Crystal record: WMo3Se2Te6 (Cm)

The starting structure is that of MoTe2 (P6_3/mmc), with 1/4 of the Te replaced by Se and 1/4 of the Mo replaced by W in one ordered arrangement.

Structure relaxed by rev-vdW-DF2 in the program VASP.

Computing times, on virtual CPUs of a shared server
Method | k-points | One run
rev-vdW-DF2 (VASP) | 7×4×7 | 2.4 min on 12 CPUs
One run is the wall time to compute the 12-atom cell from scratch, at fixed geometry with those k-points, plus any analysis of its bands, orbitals and charges, which differs between methods.

Spin-orbit coupling is left out of the properties listed below, though the crystal holds Te and W.

The crystal is monoclinic (Cm). Its primitive cell in extended XYZ format, in Å:
12
Lattice="-3.477 0 0 0 -1.187 -5.8973 1.7385 -13.0192 5.8963" pbc="T T T"
Se 0 -9.327 -2.017
Se -1.739 -4.873 2.015
Mo 0 -4.285 -3.264
Mo -1.739 -9.924 3.271
Mo -1.739 -3.682 -0.239
Te -1.739 -2.637 -4.574
Te 0 -11.578 4.57
Te -1.739 -8.528 0.914
Te 0 -2.108 -1.622
Te 0 -5.676 -0.911
Te -1.739 -12.098 1.623
W 0 -10.523 0.227

Method | Band gap (eV) | Formation energy (eV/atom) | Volume per atom (Å³) | Harmonic-mean hole mass (m_e)
rev-vdW-DF2 | 0.66 | −0.302 | 24.27 | 1.99

In rev-vdW-DF2 the gap is indirect.